Relaxed structures from a DFT study of interstitial Ru in InSe (R3m)

They can include metastable forms and reference structures, such as a clean host or a free molecule. Learned potentials proposed many of the starting structures, and made any amorphous part.

A periodic cell (In24RuSe24, charge +2), relaxed in r2SCAN+rVV10:
49
Lattice="-8.0384 2.3205 -8.4174 -2.0096 -8.1217 -8.4174 -10.048 1.1602 8.4174" pbc="T T T"
In -9.996 -5.786 -14.088
Se -10.029 -3.468 -12.827
Se -6.048 -5.859 -9.796
Se -10.069 -5.817 -9.762
Se -8.093 -2.341 -9.779
Se -12.174 -2.226 -9.691
In -12.111 -4.677 -8.503
In -8.038 -4.67 -8.524
In -16.034 -4.647 -8.498
In -10.011 -1.16 -8.425
In -14.084 -1.109 -8.172
In -3.979 -4.69 -5.764
In -6.016 -1.111 -5.804
In -7.995 -4.697 -5.744
In -16.054 -4.611 -5.692
In -12.055 -4.626 -5.699
In -10.045 -1.176 -5.56
In -12.067 2.266 -5.598
In -14.053 -1.128 -5.406
Se -10.028 -5.786 -4.456
Se -14.057 -5.774 -4.376
Se -7.826 -2.43 -4.366
Se -4.216 -2.445 -4.358
Se -5.982 1.142 -4.429
Se -10 1.183 -4.365
Se -5.967 -5.632 -4.272
Se -12.009 -2.369 -4.303
Se -16.107 -2.339 -4.333
Se -14.084 1.242 -4.269
Ru -6.008 -3.449 -2.739
Se -12.006 -4.657 -1.357
Se -14.095 -1.201 -1.353
Se -6.04 -1.239 -1.368
Se -16.059 2.372 -1.367
Se -7.906 -4.54 -1.319
Se -10.147 -1.123 -1.291
Se -12.072 2.233 -1.316
Se -1.987 -1.166 -1.247
In -16.11 0.016 -0.161
In -14.069 -3.542 -0.128
In -10.05 -3.436 -0.066
In -8.104 -0.028 -0.068
In -12.001 -6.936 -0.03
In -12.185 -0.053 0.043
In -4.004 0.002 -0.039
In -10.025 -3.488 2.736
In -8.036 -0.004 2.741
In -12.069 0.001 2.878
Se -10.033 -1.178 4.039

A periodic cell (In24RuSe24, charge +4), relaxed in r2SCAN+rVV10:
49
Lattice="-8.0384 2.3205 -8.4174 -2.0096 -8.1217 -8.4174 -10.048 1.1602 8.4174" pbc="T T T"
In -10.079 -5.852 -13.944
Se -10.022 -3.52 -12.706
Se -10.043 -5.795 -9.702
Se -6.014 -5.822 -9.69
Se -12.071 -2.336 -9.667
Se -8.046 -2.29 -9.713
In -16.085 -4.662 -8.494
In -12.084 -4.691 -8.467
In -8.025 -4.621 -8.456
In -14.079 -1.165 -8.402
In -19.972 -4.576 -8.317
In -10.062 -1.369 -8.307
In -16.205 -4.666 -5.674
In -11.948 -4.707 -5.657
In -7.951 -4.595 -5.666
In -18.116 -1.332 -5.681
In -3.904 -4.689 -5.636
In -14.066 -1.187 -5.627
In -6.055 -1.049 -5.634
In -10.031 -1.215 -5.514
In -12.084 2.329 -5.523
Se -14.056 -6.003 -4.388
Se -9.949 -5.778 -4.351
Se -5.952 -5.738 -4.354
Se -16.074 -2.367 -4.354
Se -12.083 -2.416 -4.352
Se -7.941 -2.324 -4.317
Se -3.825 -2.224 -4.271
Se -14.123 1.129 -4.331
Se -10.085 1.122 -4.309
Se -6.031 1.165 -4.249
Se -14.214 -1.247 -1.44
Se -9.987 -1.213 -1.392
Se -12.072 2.424 -1.441
Se -12.074 -4.668 -1.281
Se -8.03 -4.65 -1.276
Se -6.027 -1.183 -1.289
Se -16.119 2.316 -1.306
Se -2.045 -1.184 -0.959
In -12.123 -0.008 -0.586
In -10.048 -3.488 -0.069
In -8.051 -0.003 -0.076
In -14.067 -3.478 -0.03
In -16.077 0.003 -0.036
In -4.21 0.076 0.102
In -12.236 0.008 2.189
In -7.929 0.107 2.722
Se -10.21 -1.071 3.742
Ru -11.907 -0.023 5.061

A periodic cell (In24RuSe24, charge +4, atomic moments summing to 1.6 μB), relaxed in r2SCAN+rVV10:
49
Lattice="-8.0384 2.3205 -8.4174 -2.0096 -8.1217 -8.4174 -10.048 1.1602 8.4174" pbc="T T T"
In -10.065 -5.822 -13.936
Se -10.065 -3.495 -12.697
Se -10.031 -5.792 -9.724
Se -6.033 -5.816 -9.703
Se -12.065 -2.32 -9.698
Se -8.053 -2.296 -9.729
In -12.06 -4.667 -8.477
In -8.035 -4.617 -8.466
In -16.039 -4.669 -8.443
In -14.06 -1.157 -8.415
In -19.943 -4.535 -8.31
In -10.062 -1.328 -8.337
In -11.94 -4.693 -5.665
In -3.977 -4.722 -5.671
In -7.985 -4.615 -5.661
In -16.137 -4.719 -5.607
In -18.151 -1.287 -5.648
In -14.075 -1.196 -5.623
In -6.088 -1.123 -5.646
In -10.049 -1.212 -5.541
In -12.092 2.308 -5.532
Se -5.998 -5.774 -4.364
Se -16.094 -2.374 -4.372
Se -12.093 -2.408 -4.355
Se -3.912 -2.294 -4.448
Se -13.97 -5.982 -4.343
Se -9.959 -5.786 -4.338
Se -7.992 -2.347 -4.323
Se -14.137 1.118 -4.345
Se -10.077 1.12 -4.325
Se -6.035 1.117 -4.283
Se -14.193 -1.226 -1.425
Se -9.972 -1.209 -1.403
Se -12.056 2.429 -1.436
Se -12.051 -4.651 -1.305
Se -6.024 -1.171 -1.283
Se -16.073 2.334 -1.261
Se -8.031 -4.654 -1.229
Se -1.987 -1.14 -0.951
In -12.094 0.001 -0.544
In -14.061 -3.49 -0.057
In -8.05 0.012 -0.072
In -10.057 -3.465 -0.045
In -16.09 -0.002 -0.045
In -4.178 0.076 0.087
In -12.186 0.045 2.224
In -7.964 0.098 2.735
Se -10.164 -1.057 3.857
Ru -11.985 -0.073 5.062

A periodic cell (In24RuSe24, charge +4, atomic moments summing to 3.4 μB), relaxed in r2SCAN+rVV10:
49
Lattice="-8.0384 2.3205 -8.4174 -2.0096 -8.1217 -8.4174 -10.048 1.1602 8.4174" pbc="T T T"
In -10.066 -5.821 -13.943
Se -10.049 -3.491 -12.713
Se -10.039 -5.794 -9.705
Se -6.025 -5.822 -9.709
Se -12.058 -2.316 -9.703
Se -8.045 -2.313 -9.716
In -16.056 -4.654 -8.467
In -12.068 -4.655 -8.476
In -8.024 -4.637 -8.453
In -14.057 -1.162 -8.415
In -19.944 -4.553 -8.317
In -10.053 -1.356 -8.319
In -3.986 -4.736 -5.655
In -11.961 -4.644 -5.668
In -18.125 -1.28 -5.668
In -6.082 -1.106 -5.657
In -16.162 -4.663 -5.649
In -7.996 -4.633 -5.65
In -14.068 -1.187 -5.622
In -10.047 -1.207 -5.528
In -12.091 2.317 -5.528
Se -14.05 -5.896 -4.461
Se -10.004 -5.801 -4.358
Se -16.092 -2.356 -4.376
Se -3.951 -2.3 -4.432
Se -6.007 -5.776 -4.337
Se -12.084 -2.381 -4.333
Se -7.981 -2.348 -4.337
Se -14.127 1.127 -4.343
Se -10.071 1.131 -4.326
Se -6.03 1.135 -4.298
Se -14.177 -1.228 -1.417
Se -9.97 -1.214 -1.419
Se -12.057 2.416 -1.422
Se -12.055 -4.654 -1.296
Se -8.025 -4.643 -1.26
Se -6.02 -1.171 -1.279
Se -16.079 2.329 -1.286
Se -2.012 -1.166 -0.904
In -12.077 -0.009 -0.517
In -10.049 -3.47 -0.061
In -16.08 0 -0.057
In -8.057 -0.001 -0.078
In -14.065 -3.489 -0.049
In -4.182 0.081 0.1
In -12.1 -0.017 2.255
In -7.979 0.062 2.734
Se -10.093 -1.154 3.948
Ru -12.013 -0.021 5.056

A periodic cell (In24RuSe24), relaxed in r2SCAN+rVV10:
49
Lattice="-8.0384 2.3205 -8.4174 -2.0096 -8.1217 -8.4174 -10.048 1.1602 8.4174" pbc="T T T"
In -10.046 -5.805 -14.073
Se -10.064 -3.488 -12.802
Se -10.028 -5.789 -9.714
Se -6.023 -5.826 -9.727
Se -12.063 -2.305 -9.72
Se -8.053 -2.317 -9.728
In -16.079 -4.664 -8.445
In -12.037 -4.624 -8.444
In -8.008 -4.631 -8.442
In -10.053 -1.167 -8.434
In -16.073 -4.671 -5.659
In -12.03 -4.622 -5.655
In -8 -4.633 -5.658
In -14.09 -1.171 -5.664
In -4.04 -4.605 -5.609
In -10.049 -1.164 -5.647
In -5.998 -1.176 -5.609
Se -14.035 -5.801 -4.395
Se -10.023 -5.792 -4.386
Se -6.022 -5.836 -4.367
Se -16.097 -2.334 -4.393
Se -12.068 -2.308 -4.37
Se -8.039 -2.32 -4.373
Se -14.072 1.144 -4.378
Se -10.044 1.155 -4.378
Se -6.031 1.161 -4.367
Se -4.015 -2.314 -4.259
Se -14.067 -1.155 -1.432
Se -12.075 -4.656 -1.312
Se -8.063 -4.652 -1.303
Se -10.039 -1.151 -1.308
Se -6.028 -1.174 -1.309
Se -2.015 -1.174 -1.296
Se -16.088 2.317 -1.304
Se -12.033 2.341 -1.304
In -14.073 -3.442 -0.077
In -16.057 -0.024 -0.078
In -12.09 -0.007 -0.084
In -10.079 -3.474 -0.034
In -6.054 -3.496 -0.032
In -8.03 0.007 -0.034
In -4.025 -0.019 -0.025
Ru -14.069 -1.161 1.364
In -10.077 -3.475 2.749
In -12.082 -0.024 2.797
In -8.026 0.01 2.756
In -4.022 -0.023 2.761
Se -10.031 -1.155 4.031
In -10.053 1.155 8.393

A periodic cell (In24RuSe24, charge -2), relaxed in r2SCAN+rVV10:
49
Lattice="-8.0384 2.3205 -8.4174 -2.0096 -8.1217 -8.4174 -10.048 1.1602 8.4174" pbc="T T T"
In -9.985 -5.768 -14.103
Se -10.052 -3.496 -12.745
Se -6.048 -5.785 -9.794
Se -8.055 -2.339 -9.825
Se -10.061 -5.811 -9.673
Se -12.046 -2.31 -9.699
In -8.004 -4.604 -8.477
In -16.08 -4.702 -8.443
In -12.104 -4.654 -8.44
In -4.026 -4.673 -8.429
In -9.979 -1.186 -8.441
In -6.072 -1.174 -8.434
In -16.071 -4.717 -5.653
In -12.095 -4.667 -5.654
In -4.031 -4.678 -5.652
In -7.974 -4.599 -5.69
In -14.071 -1.171 -5.656
In -10.003 -1.19 -5.656
In -6.038 -1.173 -5.661
Se -10.021 -5.794 -4.453
Se -16.106 -2.339 -4.439
Se -12.053 -2.326 -4.386
Se -6.028 1.145 -4.354
Se -14.048 1.157 -4.399
Se -10.017 1.172 -4.448
Se -14.06 -5.792 -4.317
Se -6.06 -5.788 -4.311
Se -8.035 -2.338 -4.326
Se -3.982 -2.321 -4.304
Se -12.054 -4.647 -1.359
Se -14.074 -1.158 -1.365
Se -10.075 -1.175 -1.359
Se -16.05 2.309 -1.362
Se -12.065 2.336 -1.359
Se -2.008 -1.164 -1.262
Se -6.017 -1.146 -1.277
Se -8.071 -4.641 -1.221
In -11.999 -6.957 -0.058
In -6.024 -3.475 -0.019
In -10.13 -3.448 -0.012
In -12.064 0.022 -0.01
In -8.098 -0.039 -0.034
In -4.001 0.071 -0.021
Ru -14.075 -1.186 1.407
In -12.03 0.01 2.749
In -10.125 -3.442 2.776
In -8.067 -0.03 2.756
In -4.006 0.067 2.762
Se -10.028 -1.159 4.1

A periodic cell (In24RuSe24, charge -1, atomic moments summing to 0.8 μB), relaxed in r2SCAN+rVV10:
49
Lattice="-8.0384 2.3205 -8.4174 -2.0096 -8.1217 -8.4174 -10.048 1.1602 8.4174" pbc="T T T"
In -10.027 -5.788 -14.079
Se -10.058 -3.487 -12.779
Se -6.029 -5.808 -9.751
Se -8.053 -2.325 -9.757
Se -10.036 -5.795 -9.698
Se -12.059 -2.315 -9.707
In -16.076 -4.684 -8.446
In -12.064 -4.647 -8.443
In -7.999 -4.621 -8.449
In -10.028 -1.178 -8.434
In -16.068 -4.694 -5.659
In -12.059 -4.647 -5.656
In -7.989 -4.621 -5.664
In -14.084 -1.171 -5.66
In -4.035 -4.61 -5.63
In -10.024 -1.174 -5.647
In -5.993 -1.181 -5.626
Se -14.045 -5.8 -4.356
Se -10.023 -5.792 -4.407
Se -16.102 -2.338 -4.416
Se -12.059 -2.319 -4.386
Se -8.032 -2.326 -4.351
Se -14.065 1.155 -4.394
Se -10.035 1.16 -4.397
Se -6.031 1.158 -4.364
Se -6.031 -5.815 -4.346
Se -4.006 -2.321 -4.222
Se -14.079 -1.154 -1.461
Se -12.065 -4.653 -1.33
Se -8.064 -4.652 -1.276
Se -10.053 -1.159 -1.329
Se -6.026 -1.163 -1.292
Se -2.013 -1.174 -1.286
Se -16.078 2.316 -1.321
Se -12.045 2.335 -1.333
In -14.068 -3.445 -0.059
In -16.065 -0.024 -0.053
In -12.099 -0.005 -0.062
In -10.095 -3.465 -0.028
In -6.046 -3.491 -0.029
In -8.059 -0.009 -0.034
In -4.015 0.018 -0.026
Ru -14.068 -1.164 1.369
In -10.096 -3.461 2.757
In -12.082 -0.02 2.782
In -8.05 -0.001 2.755
In -4.013 0.014 2.761
Se -10.031 -1.156 4.059
In -10.035 1.16 8.383

A periodic cell (In24RuSe24, charge +1, atomic moments summing to 0.8 μB), relaxed in r2SCAN+rVV10:
49
Lattice="-8.0384 2.3205 -8.4174 -2.0096 -8.1217 -8.4174 -10.048 1.1602 8.4174" pbc="T T T"
In -10.068 -5.837 -14.069
Se -10.06 -3.503 -12.825
Se -10.043 -5.79 -9.738
Se -6.073 -5.849 -9.743
Se -12.063 -2.302 -9.722
Se -8.035 -2.316 -9.683
In -16.084 -4.603 -8.456
In -8.046 -4.652 -8.438
In -12.028 -4.615 -8.449
In -10.066 -1.153 -8.434
In -8.062 2.287 -8.429
In -8.04 -4.657 -5.652
In -16.072 -4.609 -5.672
In -12.028 -4.612 -5.661
In -14.081 -1.173 -5.666
In -10.063 -1.148 -5.652
In -12.064 2.272 -5.652
In -4.076 -4.684 -5.574
In -5.963 -1.193 -5.592
Se -6.058 -5.857 -4.357
Se -10.05 -5.793 -4.364
Se -14.052 -5.748 -4.382
Se -16.089 -2.309 -4.366
Se -12.059 -2.31 -4.371
Se -8.027 -2.316 -4.419
Se -14.075 1.136 -4.371
Se -10.051 1.149 -4.353
Se -6.009 1.151 -4.413
Se -3.971 -2.351 -4.277
Se -14.023 -1.194 -1.413
Se -12.073 -4.667 -1.27
Se -8.067 -4.619 -1.334
Se -6.04 -1.172 -1.317
Se -2.021 -1.171 -1.309
Se -10.049 -1.133 -1.265
Se -16.08 2.31 -1.275
Se -12.05 2.39 -1.322
In -14.128 -3.529 -0.115
In -16.016 -0.034 -0.104
In -12.07 0.081 -0.118
In -10.058 -3.474 -0.024
In -6.055 -3.488 -0.037
In -8.014 0.024 -0.029
In -4.037 -0.042 -0.024
Ru -13.991 -1.213 1.36
In -10.055 -3.482 2.754
In -8.007 0.023 2.758
In -12.056 0.061 2.838
Se -10.037 -1.142 3.997

A periodic cell (In24RuSe24, charge +3, atomic moments summing to 0.8 μB), relaxed in r2SCAN+rVV10:
49
Lattice="-8.0384 2.3205 -8.4174 -2.0096 -8.1217 -8.4174 -10.048 1.1602 8.4174" pbc="T T T"
In -10.051 -5.821 -13.945
Se -10.064 -3.49 -12.708
Se -10.035 -5.801 -9.722
Se -6.02 -5.827 -9.719
Se -12.071 -2.325 -9.69
Se -8.052 -2.296 -9.741
In -16.056 -4.671 -8.453
In -12.058 -4.674 -8.466
In -8.024 -4.624 -8.473
In -14.071 -1.161 -8.4
In -19.924 -4.547 -8.307
In -10.057 -1.335 -8.341
In -11.943 -4.689 -5.657
In -3.987 -4.708 -5.656
In -7.978 -4.61 -5.679
In -6.091 -1.118 -5.652
In -16.164 -4.704 -5.632
In -18.149 -1.255 -5.641
In -14.085 -1.195 -5.622
In -10.044 -1.211 -5.547
In -12.096 2.312 -5.548
Se -13.999 -5.986 -4.396
Se -6.004 -5.775 -4.355
Se -16.105 -2.369 -4.365
Se -12.086 -2.398 -4.354
Se -3.915 -2.271 -4.443
Se -9.955 -5.78 -4.345
Se -7.995 -2.345 -4.324
Se -14.122 1.12 -4.331
Se -10.074 1.127 -4.343
Se -6.036 1.122 -4.274
Se -14.189 -1.233 -1.421
Se -9.972 -1.203 -1.4
Se -12.053 2.418 -1.423
Se -12.053 -4.648 -1.286
Se -6.024 -1.185 -1.3
Se -16.082 2.323 -1.293
Se -8.038 -4.653 -1.242
Se -1.972 -1.146 -0.941
In -12.095 -0.007 -0.522
In -8.039 0.002 -0.061
In -14.072 -3.491 -0.04
In -10.049 -3.459 -0.039
In -16.092 0 -0.041
In -4.178 0.063 0.075
In -12.154 -0.019 2.241
In -7.955 0.09 2.742
Se -10.16 -1.041 3.891
Ru -11.998 -0.031 5.075

A periodic cell (In24RuSe24, charge +3, atomic moments summing to 2.6 μB), relaxed in r2SCAN+rVV10:
49
Lattice="-8.0384 2.3205 -8.4174 -2.0096 -8.1217 -8.4174 -10.048 1.1602 8.4174" pbc="T T T"
In -10.05 -5.823 -13.954
Se -10.052 -3.494 -12.725
Se -10.039 -5.803 -9.719
Se -6.022 -5.828 -9.728
Se -12.061 -2.313 -9.709
Se -8.044 -2.308 -9.724
In -16.059 -4.656 -8.452
In -12.06 -4.656 -8.48
In -8.025 -4.64 -8.464
In -14.063 -1.162 -8.411
In -19.94 -4.555 -8.316
In -10.052 -1.352 -8.329
In -11.97 -4.657 -5.679
In -3.983 -4.734 -5.676
In -7.996 -4.633 -5.667
In -18.126 -1.244 -5.656
In -6.089 -1.115 -5.651
In -16.148 -4.66 -5.637
In -14.075 -1.18 -5.625
In -10.041 -1.211 -5.543
In -12.096 2.322 -5.537
Se -14.044 -5.899 -4.453
Se -3.948 -2.305 -4.46
Se -10 -5.795 -4.367
Se -16.095 -2.347 -4.372
Se -6.003 -5.769 -4.345
Se -12.083 -2.383 -4.349
Se -7.993 -2.355 -4.33
Se -14.121 1.134 -4.335
Se -10.069 1.131 -4.343
Se -6.022 1.131 -4.293
Ru -1.984 -1.176 -3.33
Se -14.168 -1.222 -1.411
Se -9.971 -1.21 -1.407
Se -12.059 2.406 -1.412
Se -12.053 -4.661 -1.307
Se -8.029 -4.647 -1.259
Se -6.024 -1.178 -1.291
Se -16.077 2.321 -1.287
Se -2.007 -1.164 -0.888
In -12.074 -0.012 -0.478
In -14.065 -3.496 -0.059
In -8.048 -0.003 -0.056
In -10.051 -3.474 -0.049
In -16.08 -0.004 -0.039
In -4.19 0.08 0.093
In -12.084 -0.006 2.288
In -7.996 0.05 2.745
Se -10.111 -1.131 3.947

A periodic cell (In24RuSe24, charge +2), relaxed in r2SCAN+rVV10:
49
Lattice="-8.0384 2.3205 -8.4174 -2.0096 -8.1217 -8.4174 -10.048 1.1602 8.4174" pbc="T T T"
In -10.019 -5.752 -14.236
Se -10 -3.504 -12.855
Se -8.038 -2.391 -9.812
Se -12.068 -2.325 -9.777
Se -10.045 -5.939 -9.721
Se -5.995 -5.804 -9.674
In -12.105 -4.65 -8.486
In -8.006 -4.64 -8.454
In -10.027 -1.186 -8.548
In -16.184 -4.691 -8.381
In -9.983 -1.206 -5.767
In -5.976 -1.196 -5.79
In -12.031 -4.639 -5.673
In -3.957 -4.615 -5.682
In -14.033 -1.143 -5.695
In -8.03 -4.692 -5.594
In -12.033 2.303 -5.569
In -16.078 -4.643 -5.547
Se -12.001 -2.3 -4.457
Se -14.036 -5.818 -4.392
Se -5.962 -5.78 -4.372
Se -16.044 -2.293 -4.386
Se -3.991 -2.29 -4.43
Se -6.206 1.043 -4.372
Se -9.814 1.052 -4.376
Se -7.955 -2.131 -4.291
Se -13.975 1.102 -4.278
Se -10.044 -5.679 -4.234
Ru -8.001 0.027 -2.764
Se -12.018 -4.57 -1.377
Se -13.996 -1.179 -1.376
Se -2.054 -1.172 -1.376
Se -16.09 2.292 -1.365
Se -8.031 -4.717 -1.306
Se -9.849 -1.027 -1.274
Se -12.131 2.365 -1.294
Se -6.174 -1.027 -1.218
In -12.08 -6.929 -0.177
In -16.06 -0.058 -0.154
In -9.988 -3.473 -0.08
In -6.058 -3.501 -0.083
In -12.044 0.044 -0.084
In -13.999 -3.453 -0.042
In -3.967 0.004 -0.016
In -8.047 0.062 0.365
In -10.013 -3.454 2.731
In -12.009 -0.009 2.723
In -8.011 0.037 3.121
Se -10.088 -1.197 4.116

A periodic cell (In24RuSe24, charge +2), relaxed in r2SCAN+rVV10:
49
Lattice="-8.0384 2.3205 -8.4174 -2.0096 -8.1217 -8.4174 -10.048 1.1602 8.4174" pbc="T T T"
In -10.074 -5.852 -14.051
Se -10.05 -3.513 -12.826
Se -6.088 -5.862 -9.756
Se -10.052 -5.788 -9.751
Se -12.068 -2.297 -9.731
Se -8.012 -2.314 -9.633
In -4.109 -4.716 -8.53
In -16.073 -4.559 -8.476
In -12.028 -4.604 -8.456
In -8.056 -4.68 -8.44
In -10.08 -1.143 -8.447
In -8.074 2.286 -8.418
In -8.046 -4.69 -5.651
In -16.052 -4.576 -5.691
In -12.023 -4.611 -5.663
In -14.082 -1.169 -5.665
In -10.074 -1.15 -5.662
In -4.088 -4.718 -5.571
In -5.91 -1.202 -5.568
In -12.061 2.259 -5.646
Se -8.006 -2.319 -4.478
Se -14.054 -5.729 -4.378
Se -16.086 -2.304 -4.351
Se -12.057 -2.314 -4.375
Se -14.078 1.137 -4.366
Se -5.982 1.151 -4.444
Se -6.065 -5.872 -4.345
Se -10.058 -5.797 -4.35
Se -3.949 -2.393 -4.276
Se -10.048 1.13 -4.342
Se -8.073 -4.586 -1.359
Se -14.007 -1.23 -1.415
Se -12.076 -4.67 -1.252
Se -6.051 -1.16 -1.315
Se -2.018 -1.163 -1.311
Se -16.079 2.317 -1.251
Se -12.051 2.414 -1.342
Se -10.08 -1.109 -1.215
In -15.964 -0.035 -0.129
In -12.118 0.13 -0.123
In -10.058 -3.472 -0.022
In -6.059 -3.476 -0.041
In -8.015 0.037 -0.024
In -4.04 -0.046 -0.021
Ru -13.969 -1.239 1.36
In -10.042 -3.493 2.757
In -8.006 0.023 2.77
In -12.088 0.092 2.852
Se -10.06 -1.137 3.97

A periodic cell (In24RuSe24, charge -1, atomic moments summing to 0.9 μB), relaxed in r2SCAN+rVV10:
49
Lattice="-8.0384 2.3205 -8.4174 -2.0096 -8.1217 -8.4174 -10.048 1.1602 8.4174" pbc="T T T"
In -10.003 -5.79 -14.096
Se -10.07 -3.489 -12.794
Se -10.067 -5.829 -9.72
Se -6.027 -5.833 -9.709
Se -12.073 -2.323 -9.728
Se -8.046 -2.33 -9.706
In -8.054 -4.67 -8.471
In -12.093 -4.644 -8.47
In -16.071 -4.477 -8.531
In -10.075 -1.165 -8.464
Ru -16.088 -2.325 -6.926
In -8.067 -4.671 -5.692
In -4.01 -4.657 -5.687
In -12.114 -4.634 -5.691
In -10.059 -1.153 -5.686
In -6.027 -1.168 -5.678
In -16.103 -4.59 -5.572
In -18.045 -1.199 -5.583
In -14.117 -1.197 -5.59
Se -10.085 -5.842 -4.462
Se -14.079 -5.829 -4.385
Se -6.028 -5.821 -4.441
Se -12.031 -2.326 -4.391
Se -8.046 -2.336 -4.439
Se -4.02 -2.342 -4.409
Se -6.04 1.116 -4.363
Se -14.04 1.164 -4.384
Se -10.02 1.159 -4.411
Se -16.07 -2.329 -4.107
Se -8.031 -4.684 -1.794
Se -12.047 -4.652 -1.324
Se -14.062 -1.177 -1.296
Se -10.058 -1.195 -1.319
Se -6.022 -1.19 -1.335
Se -1.989 -1.164 -1.305
Se -16.056 2.303 -1.315
Se -12.078 2.29 -1.303
In -9.882 -3.597 -0.149
In -6.205 -3.584 -0.137
In -8.04 -0.062 -0.06
In -12.015 -6.958 -0.044
In -14.046 -3.506 -0.05
In -4.028 -0.051 -0.047
In -16.069 0.003 -0.041
In -12.044 -0.021 -0.032
In -8.042 -0.079 2.721
In -12.057 -0.009 2.749
In -4.004 -0.032 2.732
Se -10.063 -1.16 4.041

A periodic cell (In24RuSe24, charge -1, atomic moments summing to 0.9 μB), relaxed in r2SCAN+rVV10:
49
Lattice="-8.0384 2.3205 -8.4174 -2.0096 -8.1217 -8.4174 -10.048 1.1602 8.4174" pbc="T T T"
In -10.137 -5.777 -14.07
Se -10.051 -3.471 -12.775
Se -6.067 -5.803 -10.069
Se -10.081 -5.793 -9.713
Se -12.08 -2.325 -9.681
Se -8.078 -2.337 -9.71
In -7.964 -4.714 -8.487
In -4.171 -4.693 -8.51
In -2.086 -8.095 -8.433
In -16.125 -4.651 -8.425
In -12.078 -4.651 -8.427
In -10.059 -1.16 -8.43
In -6.067 -1.202 -8.437
Ru -6.054 -5.809 -6.952
In -14.088 -1.155 -5.65
In -6.057 -1.22 -5.655
In -16.127 -4.661 -5.644
In -12.07 -4.65 -5.646
In -8.01 -4.684 -5.559
In -4.093 -4.667 -5.584
In -10.063 -1.163 -5.647
Se -14.09 -5.81 -4.395
Se -16.102 -2.324 -4.399
Se -12.08 -2.328 -4.384
Se -8.074 -2.324 -4.352
Se -4.022 -2.315 -4.351
Se -10.088 1.137 -4.357
Se -6.096 1.137 -4.42
Se -10.084 -5.807 -4.348
Se -14.095 1.135 -4.343
Se -6.038 -5.814 -4.107
Se -12.098 -4.627 -1.304
Se -8.074 -4.639 -1.26
Se -14.092 -1.157 -1.307
Se -6.05 -1.165 -1.305
Se -2.043 -1.177 -1.303
Se -10.062 -1.149 -1.275
Se -16.131 2.313 -1.256
Se -12.093 2.308 -1.259
In -4.038 0.12 -0.095
In -10.106 -3.473 -0.022
In -6.051 -3.461 -0.015
In -12.095 -0.027 -0.012
In -8.029 0.021 -0.018
In -10.082 -3.476 2.759
In -12.076 -0.021 2.768
In -8.019 0.015 2.765
In -4.063 0.043 2.829
Se -10.046 -1.157 4.027

A periodic cell (In64RuSe64), relaxed in r2SCAN+rVV10:
129
Lattice="-16.0767 0 0 -8.0384 -13.9229 0 -8.0384 -4.641 16.8348" pbc="T T T"
In -24.114 -13.922 2.765
In -20.097 -13.92 2.763
In -16.074 -13.921 2.764
In -12.058 -13.922 2.765
In -22.103 -10.443 2.762
In -18.087 -10.441 2.762
In -14.066 -10.446 2.762
In -10.046 -10.445 2.762
In -20.094 -6.96 2.764
In -16.079 -6.958 2.761
In -12.055 -6.96 2.752
In -8.036 -6.958 2.762
In -18.086 -3.481 2.765
In -14.069 -3.479 2.762
In -10.044 -3.48 2.762
In -6.028 -3.479 2.765
Se -20.094 -11.602 4.034
Se -16.077 -11.602 4.033
Se -12.056 -11.602 4.034
Se -8.036 -11.603 4.034
Se -18.085 -8.122 4.032
Se -14.064 -8.12 4.025
Se -10.048 -8.121 4.027
Se -6.028 -8.123 4.03
Se -16.075 -4.641 4.034
Se -12.057 -4.643 4.028
Se -8.037 -4.641 4.034
Se -4.018 -4.641 4.034
Se -14.066 -1.161 4.035
Se -10.047 -1.159 4.031
Se -6.027 -1.16 4.035
Se -2.009 -1.16 4.033
Se -12.062 -6.956 6.994
Se -24.115 -13.919 7.119
Se -20.102 -13.934 7.126
Se -16.082 -13.916 7.121
Se -12.062 -13.925 7.121
Se -14.067 -10.456 7.121
Se -10.054 -10.46 7.12
Se -22.122 -10.433 7.126
Se -18.079 -10.435 7.129
Se -20.1 -6.963 7.123
Se -16.095 -6.95 7.12
Se -8.027 -6.948 7.119
Se -18.094 -3.477 7.12
Se -14.09 -3.468 7.119
Se -10.035 -3.467 7.118
Se -6.027 -3.475 7.121
In -12.058 -9.253 8.338
In -14.051 -5.809 8.339
In -10.072 -5.806 8.335
In -24.129 -16.234 8.394
In -16.07 -16.233 8.391
In -22.107 -12.757 8.39
In -18.095 -12.76 8.39
In -14.069 -12.768 8.394
In -10.051 -12.772 8.394
In -20.101 -9.284 8.391
In -16.061 -9.269 8.396
In -8.061 -9.267 8.395
In -18.097 -5.793 8.393
In -6.024 -5.793 8.393
In -12.061 -2.339 8.395
In -4.02 -2.317 8.394
Ru -12.06 -6.96 9.784
In -20.094 -16.263 11.177
In -28.134 -16.239 11.178
In -24.129 -16.232 11.178
In -16.068 -16.237 11.175
In -26.129 -12.771 11.178
In -22.103 -12.758 11.18
In -18.092 -12.759 11.179
In -14.068 -12.77 11.178
In -24.138 -9.267 11.177
In -20.102 -9.283 11.179
In -16.062 -9.267 11.178
In -12.061 -9.254 11.23
In -22.095 -5.793 11.177
In -18.095 -5.79 11.177
In -14.046 -5.809 11.229
In -10.064 -5.815 11.223
Se -20.097 -13.934 12.445
Se -16.082 -13.921 12.449
Se -22.121 -10.435 12.444
Se -18.08 -10.434 12.443
Se -20.094 -6.963 12.448
Se -14.087 -3.47 12.447
Se -10.028 -3.475 12.447
Se -6.024 -3.476 12.449
Se -24.114 -13.916 12.451
Se -12.06 -13.926 12.453
Se -14.066 -10.457 12.451
Se -10.053 -10.461 12.452
Se -16.092 -6.946 12.45
Se -8.021 -6.948 12.452
Se -18.091 -3.476 12.452
Se -12.056 -6.957 12.573
Se -28.135 -16.244 15.537
Se -24.118 -16.243 15.54
Se -20.097 -16.243 15.541
Se -16.077 -16.244 15.54
Se -26.125 -12.763 15.538
Se -22.108 -12.764 15.54
Se -18.086 -12.765 15.538
Se -14.069 -12.764 15.543
Se -24.116 -9.283 15.537
Se -20.098 -9.281 15.539
Se -16.079 -9.283 15.54
Se -12.059 -9.281 15.547
Se -22.107 -5.802 15.54
Se -18.089 -5.801 15.543
Se -14.068 -5.803 15.547
Se -10.05 -5.803 15.549
In -26.127 -15.082 16.809
In -22.107 -15.084 16.81
In -18.086 -15.083 16.81
In -14.066 -15.086 16.811
In -24.117 -11.602 16.809
In -20.095 -11.602 16.803
In -16.079 -11.603 16.809
In -12.057 -11.606 16.811
In -22.107 -8.122 16.808
In -18.088 -8.122 16.81
In -14.072 -8.124 16.814
In -10.044 -8.125 16.814
In -20.098 -4.639 16.81
In -16.08 -4.638 16.812
In -12.059 -4.636 16.814
In -8.035 -4.639 16.812
